Relaxed structures: MnAu3

The outermost plane of Au on both faces of a (100) film of MnAu3 was replaced by Cu, Pd or Ag. The film has 16 atoms in its cell. They relaxed, at the in-plane lattice that an earlier step gave it.

A (100) film of MnAu3, about 8 Å thick, spin-polarized, relaxed in PBEsol:
16
Lattice="8.1029 0 0 0 4.0121 0 0 0 19.0175" pbc="T T F"
Au 2.058 0 6.506
Au 6.045 0 6.506
Au 0 2.006 6.512
Mn 4.051 2.006 6.589
Mn 0 0 8.43
Au 4.051 0 8.53
Au 2.033 2.006 8.507
Au 6.07 2.006 8.507
Au 2.019 0 10.51
Au 6.084 0 10.51
Au 0 2.006 10.487
Mn 4.051 2.006 10.587
Mn 0 0 12.429
Au 4.051 0 12.505
Au 1.993 2.006 12.512
Au 6.11 2.006 12.512

A (100) film of MnAu3, about 8 Å thick, spin-polarized, relaxed in r2SCAN:
16
Lattice="8.1029 0 0 0 4.0121 0 0 0 19.0175" pbc="T T F"
Au 2.103 0 6.376
Au 6 0 6.376
Au 0 2.006 6.413
Mn 4.051 2.006 6.419
Mn 0 0 8.394
Au 4.051 0 8.507
Au 2.022 2.006 8.474
Au 6.081 2.006 8.474
Au 2.029 0 10.544
Au 6.074 0 10.544
Au 0 2.006 10.511
Mn 4.051 2.006 10.623
Mn 0 0 12.599
Au 4.051 0 12.605
Au 1.948 2.006 12.641
Au 6.155 2.006 12.641

A (100) film of MnAu3, about 8 Å thick, with Cu for the outermost Au, spin-polarized, relaxed in PBEsol:
16
Lattice="8.1029 0 0 0 4.0121 0 0 0 19.0053" pbc="T T F"
Mn 4.051 2.006 6.706
Cu 0 2.006 6.842
Cu 1.775 0 6.855
Cu 6.327 0 6.855
Au 4.051 0 8.357
Au 1.98 2.006 8.478
Au 6.123 2.006 8.478
Mn 0 0 8.611
Mn 4.051 2.006 10.395
Au 2.071 0 10.528
Au 6.032 0 10.528
Au 0 2.006 10.649
Cu 4.051 0 12.163
Cu 2.276 2.006 12.151
Cu 5.827 2.006 12.151
Mn 0 0 12.3

A (100) film of MnAu3, about 8 Å thick, with Cu for the outermost Au, spin-polarized, relaxed in r2SCAN:
16
Lattice="8.1029 0 0 0 4.0121 0 0 0 19.0053" pbc="T T F"
Mn 4.051 2.006 6.587
Cu 1.762 0 6.782
Cu 6.341 0 6.782
Cu 0 2.006 6.756
Au 4.051 0 8.29
Au 1.966 2.006 8.44
Au 6.137 2.006 8.44
Mn 0 0 8.617
Mn 4.051 2.006 10.389
Au 2.086 0 10.565
Au 6.017 0 10.565
Au 0 2.006 10.715
Cu 4.051 0 12.25
Cu 2.29 2.006 12.223
Cu 5.813 2.006 12.223
Mn 0 0 12.419

A (100) film of MnAu3, about 8 Å thick, with Pd for the outermost Au, spin-polarized, relaxed in PBEsol:
16
Lattice="8.1029 0 0 0 4.0121 0 0 0 19.0053" pbc="T T F"
Pd 2.084 0 6.645
Pd 6.019 0 6.645
Pd 0 2.006 6.65
Mn 4.051 2.006 6.67
Mn 0 0 8.357
Au 2.019 2.006 8.501
Au 6.084 2.006 8.501
Au 4.051 0 8.554
Au 2.032 0 10.504
Au 6.071 0 10.504
Au 0 2.006 10.451
Mn 4.051 2.006 10.649
Mn 0 0 12.336
Pd 4.051 0 12.355
Pd 1.968 2.006 12.36
Pd 6.135 2.006 12.36

A (100) film of MnAu3, about 8 Å thick, with Pd for the outermost Au, spin-polarized, relaxed in r2SCAN:
16
Lattice="8.1029 0 0 0 4.0121 0 0 0 19.0053" pbc="T T F"
Pd 0 2.006 6.546
Pd 2.114 0 6.557
Pd 5.988 0 6.557
Mn 4.051 2.006 6.562
Mn 0 0 8.299
Au 4.051 0 8.53
Au 1.999 2.006 8.465
Au 6.104 2.006 8.465
Au 2.053 0 10.541
Au 6.05 0 10.541
Au 0 2.006 10.475
Mn 4.051 2.006 10.706
Mn 0 0 12.444
Pd 1.937 2.006 12.448
Pd 6.166 2.006 12.448
Pd 4.051 0 12.459

A (100) film of MnAu3, about 8 Å thick, with Ag for the outermost Au, spin-polarized, relaxed in PBEsol:
16
Lattice="8.1029 0 0 0 4.0121 0 0 0 19.0053" pbc="T T F"
Ag 2.022 0 6.496
Ag 6.081 0 6.496
Ag 0 2.006 6.469
Mn 4.051 2.006 6.688
Mn 0 0 8.508
Au 4.051 0 8.483
Au 1.979 2.006 8.473
Au 6.124 2.006 8.473
Au 2.072 0 10.533
Au 6.031 0 10.533
Au 0 2.006 10.522
Mn 4.051 2.006 10.497
Mn 0 0 12.318
Ag 4.051 0 12.536
Ag 2.029 2.006 12.509
Ag 6.074 2.006 12.509

A (100) film of MnAu3, about 8 Å thick, with Ag for the outermost Au, spin-polarized, relaxed in r2SCAN:
16
Lattice="8.1029 0 0 0 4.0121 0 0 0 19.0053" pbc="T T F"
Ag 2.028 0 6.393
Ag 6.075 0 6.393
Ag 0 2.006 6.359
Mn 4.051 2.006 6.576
Au 4.051 0 8.449
Au 1.968 2.006 8.429
Au 6.135 2.006 8.429
Mn 0 0 8.498
Mn 4.051 2.006 10.507
Au 2.084 0 10.576
Au 6.019 0 10.576
Au 0 2.006 10.556
Mn 0 0 12.43
Ag 4.051 0 12.646
Ag 2.023 2.006 12.613
Ag 6.08 2.006 12.613
